VPd3 (P63/mmc)

VPd3 was built from VPt3 (I4/mmm) by replacing Pt by Cu, then relaxing it anew from a structure of space group P63/mmc, then replacing Cu by Pd.

We optimised the atoms and lattice with plane-wave r2SCAN in our DFT code, keeping the symmetry. For comparison we relaxed it with the hybrid HSE06 (our DFT code) and PBEsol (VASP).

Computing times, on virtual CPUs of a shared AMD EPYC server
Method | k-points | One run
r2SCAN (our DFT code) | 8×8×9 | 1.9 min on 1 CPU
r2SCAN (GPAW) | 8×8×9 | not given
PBEsol (VASP) | 8×8×9 | not given
OFR2 (VASP) | 8×8×9 | not given
r2SCAN (our DFT code, second run) | 8×8×9 | 78 s on 1 CPU
HISS (our DFT code) | 7×7×7 | 2 min on 12 CPUs
HSE06 (our DFT code) | 7×7×7 | 3.4 min on 12 CPUs
PBEsol+DMFT (w2dynamics) | 12×10×10 | not given
One run is the wall time to compute the 8-atom cell from scratch, at fixed geometry with those k-points, plus any analysis of its bands, orbitals and charges, which differs between methods. DMFT's k-points and times are for primitive cells, which can have fewer atoms, and one run covers its bands and all the iterations of its loop.

r2SCAN tends to overstate a metal's moments. HSE06 tends to make a metal's bands too wide and its moments too large, so a GGA is often nearer to measurement. The density of states is a broadened average over interpolated bands, and can be 20% or more from the value at the Fermi level itself. Bulk VPd3 was computed with one antiparallel order, which can lower its symmetry. At its relaxed geometry under PBEsol, the parallel order ends within 15 meV per magnetic atom, so the true order is left open. That test may not hold for r2SCAN, which finds much larger moments.

The crystal is hexagonal (P63/mmc). Its primitive cell in extended XYZ format, in Å:
8
Lattice="5.4746 0 0 -2.7373 4.7411 0 0 0 4.4776" pbc="T T T"
V 0 3.161 3.358
V 2.737 1.58 1.119
Pd 2.737 3.142 3.358
Pd 0 1.599 1.119
Pd -1.352 3.942 1.119
Pd 4.09 0.8 3.358
Pd 1.385 0.8 3.358
Pd 1.352 3.942 1.119

At 0 K, LDA in our DFT code finds no imaginary vibration at the zone centre.

Property | Method and value
Formation energy (eV/atom) | r2SCAN gives −0.292, HSE06 gives −0.442, PBEsol gives −0.266
Volume per atom (Å³) | r2SCAN gives 14.53, HSE06 gives 14.97, PBEsol gives 14.08
Density of states at E_F (states/eV per atom) | r2SCAN gives 0.71, HSE06 gives 0.49, PBEsol gives 0.90

It has no band gap in r2SCAN, and the states at the Fermi level are mainly V d and Pd d. It has none in HISS or HSE06 either. The hybrid HISS in our DFT code disagrees on the density of states at E_F, giving 0.21 states/eV per atom. Dynamical mean-field theory (PBEsol+DMFT in w2dynamics; U = 5.1 eV and J = 0.7 eV on Pd d; U = 4.9 eV and J = 0.64 eV on V d) describes the paramagnet at 600 K. Such results depend on U and J. The paramagnet is a metal whose quasiparticles are damped, so its mass enhancement is rough. It has a mass enhancement of 2.2 and unscreened d moments of up to 1.4 μB.